Magnetic moments of CaMn4Pd (Cmc21)

The starting structure is that of EuNiIn4 (Cmcm), with In replaced by Mn, Ni replaced by Pd, and Eu replaced by Ca.

Method
VASP relaxed the atoms and the lattice in PBE, with PBE PAW potentials (Ca_pv, Mn_pv, Pd), a 520 eV cutoff, Gaussian smearing of 0.1 eV and 7×4×7 k-points along the computed cell's own vectors. The spins are collinear and spin–orbit coupling is left out, so no moment has an orbital part. An atom's moment is the part within a sphere round it, so the atoms' moments needn't add up to the cell's. In a test, such moments on V to Ni lay typically 0.2 to 0.4 μB from measured ordered moments. In a test, a search of spin orders like the one below ended with antiparallel spins for three in four known antiferromagnets, and with parallel ones for seven in eight ferromagnets.

Computing times, on virtual CPUs of a shared Intel Xeon server
Method | k-points | Work | Runs | Total CPU time
PBE (VASP) | 7×4×7 | 1 cell of 12 atoms, relaxed | 18 | 13 h
A total includes any relaxation, mostly from another method's geometry, and further runs for band edges, spin states, other properties or references, whose cells and meshes can differ.

The PBE formation energy is against the pure elements, each relaxed by the same method, and has no fitted corrections. In a test on known compounds, such values lay typically 0.05 eV per atom from measured enthalpies, and over 0.18 in one case of ten.

Structure
The crystal is orthorhombic (Cmc21). Its 12-atom cell in JSON:
{"lattice_angstrom": [[4.088, 0.0, 0.0], [0.0, 0.0, 6.6902], [2.044, -7.7646, 0.0]], "species": ["Ca", "Ca", "Mn", "Mn", "Mn", "Mn", "Mn", "Mn", "Mn", "Mn", "Pd", "Pd"], "fractional": [[0.1213, 0.2514, 0.7573], [0.8787, 0.7514, 0.2427], [0.6693, 0.9386, 0.6615], [0.3307, 0.4386, 0.3385], [0.9264, 0.224, 0.1473], [0.6633, 0.5888, 0.6733], [0.0736, 0.724, 0.8527], [0.4916, 0.4786, 0.0169], [0.5084, 0.9786, 0.9831], [0.3367, 0.0888, 0.3267], [0.7582, 0.2686, 0.4837], [0.2418, 0.7686, 0.5163]]}

Spin moments in μB, in the same order of atoms:
PBE: 0.04 0.04 3.28 3.28 3.50 −3.27 3.50 −3.60 −3.60 −3.27 0.05 0.05

Results
Net spin moment of the 12-atom cell: PBE gives 0.05 μB
Formation energy: PBE gives 0.268 eV/atom
Volume: PBE gives 17.70 Å³ per atom

In PBE the state given has antiparallel spins that cancel, and no gap or one of under 0.1 eV. Its spins started with sizes of 4 μB on Mn. The crystal was first relaxed from a start with parallel spins, and two other patterns of signs were then tried at that geometry. The lower lay 127 meV per atom of Mn below the first state, so it was relaxed in its turn and is the one given. The first had parallel spins, with a net moment of 30.59 μB for this cell. An order that wasn't tried may lie lower. The relaxation kept the symmetry of the atoms and their starting spins. Any distortions of under 0.02 Å were then averaged out. The crystal started in the space group Cmcm and ended in Cmc21. That change may belong to this one state at 0 K, and need not be seen in a sample.

As the formation energy is positive, the crystal is unstable against its elements in this method.